Relaxed structures: Nb2ZrO6

Biaxial strain was applied to Nb2ZrO6 in the (001) plane. Positive strain is tensile. Indices refer to the conventional cell of the ordered crystal (Immm). On the cubic axes of the simpler crystal in which Zr and Nb aren't told apart, (001) is of the type {110}. The atoms and the rest of the lattice relaxed, so that the only stress is the imposed one.

Nb2ZrO6 (Immm), unstable to distortion according to a learned potential, relaxed in PBE (GPAW):
{"group": "Immm", "cell": {"a": 3.568, "b": 5.012, "c": 10.652}, "sites": [["Nb", "4i", 0, 0, 0.3324], ["O", "4h", 0, 0.2448, 0.5], ["O", "8l", 0, 0.2539, 0.169], ["Zr", "2a", 0, 0, 0]]}

Nb2ZrO6 (Immm), -0.75% biaxial strain in the (001) plane, relaxed in PBE (GPAW):
{"group": "Immm", "cell": {"a": 3.541, "b": 4.974, "c": 10.74}, "sites": [["Nb", "4i", 0, 0, 0.3321], ["O", "4h", 0, 0.243, 0.5], ["O", "8l", 0, 0.2526, 0.1688], ["Zr", "2a", 0, 0, 0]]}

Nb2ZrO6 (Immm), -1.5% biaxial strain in the (001) plane, relaxed in PBE (GPAW):
{"group": "Immm", "cell": {"a": 3.515, "b": 4.937, "c": 10.822}, "sites": [["Nb", "4i", 0, 0, 0.332], ["O", "4h", 0, 0.2416, 0.5], ["O", "8l", 0, 0.2513, 0.1687], ["Zr", "2a", 0, 0, 0]]}

Nb2ZrO6 (Immm), -2.25% biaxial strain in the (001) plane, relaxed in PBE (GPAW):
{"group": "Immm", "cell": {"a": 3.488, "b": 4.899, "c": 10.9}, "sites": [["Nb", "4i", 0, 0, 0.332], ["O", "4h", 0, 0.2403, 0.5], ["O", "8l", 0, 0.25, 0.1686], ["Zr", "2a", 0, 0, 0]]}

Nb2ZrO6 (Immm), -2.25% biaxial strain in the (001) plane, other dimensions held, relaxed in PBE (GPAW):
{"group": "Immm", "cell": {"a": 3.488, "b": 4.899, "c": 10.653}, "sites": [["Nb", "4i", 0, 0, 0.3321], ["O", "4h", 0, 0.242, 0.5], ["O", "8l", 0, 0.2518, 0.1686], ["Zr", "2a", 0, 0, 0]]}
